Relaxed structures: BaPt2Zn2

Films of BaPt2Zn2 with (100) faces were cut to different thicknesses. Each has the bulk's composition, and bare surfaces. Indices refer to the conventional cell of the ordered crystal (I4/mmm). The in-plane lattice was held at the bulk's, and all atoms relaxed.

BaPt2Zn2 (I4/mmm), relaxed in PBEsol:
{"group": "I4/mmm", "cell": {"a": 4.316, "c": 10.915}, "sites": [["Ba", "2a", 0, 0, 0], ["Pt", "4e", 0, 0, 0.3778], ["Zn", "4d", 0, 0.5, 0.25]]}

BaPt2Zn2 (I4/mmm), relaxed in r2SCAN+SOC:
{"group": "I4/mmm", "cell": {"a": 4.37, "c": 10.914}, "sites": [["Ba", "2a", 0, 0, 0], ["Pt", "4e", 0, 0, 0.3766], ["Zn", "4d", 0, 0.5, 0.25]]}

The (100) surface of BaPt2Zn2 (I4/mmm), 4.3 Å film, relaxed in r2SCAN:
10
Lattice="10.9602 0 0 0 4.367 0 0 0 15.1581" pbc="T T F"
Ba 5.48 2.183 6.395
Zn 2.503 0 6.633
Zn 8.457 0 6.633
Pt 1.272 2.183 6.682
Pt 9.688 2.183 6.682
Pt 4.208 0 8.476
Pt 6.753 0 8.476
Zn 2.977 2.183 8.525
Zn 7.983 2.183 8.525
Ba 0 0 8.763

The (100) surface of BaPt2Zn2 (I4/mmm), 4.3 Å film, relaxed in PBEsol:
10
Lattice="10.9151 0 0 0 4.3162 0 0 0 15.1581" pbc="T T F"
Ba 5.458 2.158 6.448
Zn 2.511 0 6.632
Zn 8.404 0 6.632
Pt 1.262 2.158 6.671
Pt 9.653 2.158 6.671
Pt 4.195 0 8.487
Pt 6.72 0 8.487
Zn 2.947 2.158 8.526
Zn 7.968 2.158 8.526
Ba 0 0 8.71

The (100) surface of BaPt2Zn2 (I4/mmm), 4.3 Å film, relaxed in r2SCAN+SOC:
10
Lattice="10.9138 0 0 0 4.3696 0 0 0 15.1581" pbc="T T F"
Ba 5.457 2.185 6.379
Zn 2.488 0 6.631
Zn 8.426 0 6.631
Pt 1.265 2.185 6.683
Pt 9.649 2.185 6.683
Pt 4.192 0 8.475
Pt 6.722 0 8.475
Zn 2.969 2.185 8.527
Zn 7.945 2.185 8.527
Ba 0 0 8.779

The (100) surface of BaPt2Zn2 (I4/mmm), 6.5 Å film, relaxed in r2SCAN:
15
Lattice="10.9602 0 0 0 4.367 0 0 0 17.3161" pbc="T T F"
Pt 1.305 2.183 6.537
Ba 5.48 2.183 6.534
Pt 9.655 2.183 6.537
Zn 2.554 0 6.6
Zn 8.407 0 6.6
Ba 0 0 8.658
Pt 4.122 0 8.658
Pt 6.838 0 8.658
Zn 2.679 2.183 8.658
Zn 8.281 2.183 8.658
Zn 2.554 0 10.716
Zn 8.407 0 10.716
Pt 1.305 2.183 10.779
Ba 5.48 2.183 10.782
Pt 9.655 2.183 10.779

The (100) surface of BaPt2Zn2 (I4/mmm), 6.5 Å film, relaxed in PBEsol:
15
Lattice="10.9151 0 0 0 4.3162 0 0 0 17.3161" pbc="T T F"
Zn 2.548 0 6.619
Zn 8.368 0 6.619
Pt 1.289 2.158 6.552
Ba 5.458 2.158 6.575
Pt 9.626 2.158 6.552
Ba 0 0 8.658
Pt 4.118 0 8.658
Pt 6.797 0 8.658
Zn 2.666 2.158 8.658
Zn 8.249 2.158 8.658
Zn 2.548 0 10.698
Zn 8.368 0 10.698
Ba 5.458 2.158 10.741
Pt 1.289 2.158 10.764
Pt 9.626 2.158 10.764

The (100) surface of BaPt2Zn2 (I4/mmm), 6.5 Å film, relaxed in r2SCAN+SOC:
15
Lattice="10.9138 0 0 0 4.3696 0 0 0 17.3161" pbc="T T F"
Pt 1.297 2.185 6.531
Ba 5.457 2.185 6.526
Pt 9.616 2.185 6.531
Zn 2.54 0 6.602
Zn 8.374 0 6.602
Ba 0 0 8.658
Pt 4.108 0 8.658
Pt 6.806 0 8.658
Zn 2.669 2.185 8.658
Zn 8.245 2.185 8.658
Zn 2.54 0 10.715
Zn 8.374 0 10.715
Pt 1.297 2.185 10.785
Ba 5.457 2.185 10.79
Pt 9.616 2.185 10.785

The (100) surface of BaPt2Zn2 (I4/mmm), 8.6 Å film, relaxed in r2SCAN:
20
Lattice="10.9602 0 0 0 4.367 0 0 0 19.4742" pbc="T T F"
Ba 5.48 2.183 6.498
Zn 2.523 0 6.572
Zn 8.437 0 6.572
Pt 1.301 2.183 6.563
Pt 9.659 2.183 6.563
Pt 4.115 0 8.576
Pt 6.845 0 8.576
Ba 0 0 8.695
Zn 2.705 2.183 8.661
Zn 8.255 2.183 8.661
Zn 2.775 0 10.813
Zn 8.185 0 10.813
Ba 5.48 2.183 10.779
Pt 1.365 2.183 10.898
Pt 9.595 2.183 10.898
Pt 4.179 0 12.911
Pt 6.782 0 12.911
Zn 2.957 2.183 12.903
Zn 8.003 2.183 12.903
Ba 0 0 12.976

The (100) surface of BaPt2Zn2 (I4/mmm), 8.6 Å film, relaxed in PBEsol:
20
Lattice="10.9151 0 0 0 4.3162 0 0 0 19.4742" pbc="T T F"
Zn 2.517 0 6.608
Zn 8.398 0 6.608
Pt 1.285 2.158 6.587
Ba 5.458 2.158 6.56
Pt 9.63 2.158 6.587
Pt 4.116 0 8.591
Pt 6.799 0 8.591
Ba 0 0 8.693
Zn 2.701 2.158 8.672
Zn 8.215 2.158 8.672
Zn 2.757 0 10.802
Zn 8.158 0 10.802
Ba 5.458 2.158 10.782
Pt 1.341 2.158 10.883
Pt 9.574 2.158 10.883
Ba 0 0 12.914
Pt 4.172 0 12.888
Pt 6.743 0 12.888
Zn 2.94 2.158 12.866
Zn 7.975 2.158 12.866

The (100) surface of BaPt2Zn2 (I4/mmm), 8.6 Å film, relaxed in r2SCAN+SOC:
20
Lattice="10.9138 0 0 0 4.3696 0 0 0 19.4742" pbc="T T F"
Ba 5.457 2.185 6.485
Zn 2.505 0 6.571
Zn 8.409 0 6.571
Pt 1.291 2.185 6.555
Pt 9.623 2.185 6.555
Pt 4.102 0 8.572
Pt 6.812 0 8.572
Ba 0 0 8.702
Zn 2.697 2.185 8.657
Zn 8.217 2.185 8.657
Zn 2.76 0 10.817
Zn 8.154 0 10.817
Ba 5.457 2.185 10.772
Pt 1.355 2.185 10.902
Pt 9.559 2.185 10.902
Pt 4.166 0 12.919
Pt 6.748 0 12.919
Zn 2.952 2.185 12.903
Zn 7.961 2.185 12.903
Ba 0 0 12.99

The (100) surface of BaPt2Zn2 (I4/mmm), 10.8 Å film, relaxed in r2SCAN:
25
Lattice="10.9602 0 0 0 4.367 0 0 0 21.6322" pbc="T T F"
Pt 1.305 2.183 6.532
Ba 5.48 2.183 6.507
Pt 9.656 2.183 6.532
Zn 2.533 0 6.586
Zn 8.427 0 6.586
Pt 4.121 0 8.586
Pt 6.839 0 8.586
Zn 2.728 2.183 8.621
Zn 8.232 2.183 8.621
Ba 0 0 8.667
Zn 2.78 0 10.816
Zn 8.18 0 10.816
Pt 1.381 2.183 10.816
Ba 5.48 2.183 10.816
Pt 9.579 2.183 10.816
Ba 0 0 12.965
Pt 4.121 0 13.046
Pt 6.839 0 13.046
Zn 2.728 2.183 13.011
Zn 8.232 2.183 13.011
Zn 2.533 0 15.047
Zn 8.427 0 15.047
Pt 1.305 2.183 15.1
Ba 5.48 2.183 15.125
Pt 9.656 2.183 15.1

The (100) surface of BaPt2Zn2 (I4/mmm), 10.8 Å film, relaxed in PBEsol:
25
Lattice="10.9151 0 0 0 4.3162 0 0 0 21.6322" pbc="T T F"
Zn 2.528 0 6.628
Zn 8.387 0 6.628
Pt 1.289 2.158 6.569
Ba 5.458 2.158 6.579
Pt 9.627 2.158 6.569
Pt 4.119 0 8.613
Pt 6.796 0 8.613
Zn 2.716 2.158 8.647
Zn 8.199 2.158 8.647
Ba 0 0 8.68
Zn 2.76 0 10.816
Zn 8.155 0 10.816
Pt 1.351 2.158 10.816
Ba 5.458 2.158 10.816
Pt 9.564 2.158 10.816
Ba 0 0 12.953
Pt 4.119 0 13.02
Pt 6.796 0 13.02
Zn 2.716 2.158 12.985
Zn 8.199 2.158 12.985
Zn 2.528 0 15.004
Zn 8.387 0 15.004
Pt 1.289 2.158 15.064
Ba 5.458 2.158 15.053
Pt 9.627 2.158 15.064

The (100) surface of BaPt2Zn2 (I4/mmm), 10.8 Å film, relaxed in r2SCAN+SOC:
25
Lattice="10.9138 0 0 0 4.3696 0 0 0 21.6322" pbc="T T F"
Pt 1.296 2.185 6.522
Ba 5.457 2.185 6.494
Pt 9.618 2.185 6.522
Zn 2.516 0 6.585
Zn 8.397 0 6.585
Pt 4.108 0 8.582
Pt 6.806 0 8.582
Zn 2.719 2.185 8.618
Zn 8.195 2.185 8.618
Ba 0 0 8.67
Zn 2.768 0 10.816
Zn 8.146 0 10.816
Pt 1.371 2.185 10.816
Ba 5.457 2.185 10.816
Pt 9.542 2.185 10.816
Ba 0 0 12.963
Pt 4.108 0 13.05
Pt 6.806 0 13.05
Zn 2.719 2.185 13.014
Zn 8.195 2.185 13.014
Zn 2.516 0 15.047
Zn 8.397 0 15.047
Pt 1.296 2.185 15.11
Ba 5.457 2.185 15.139
Pt 9.618 2.185 15.11
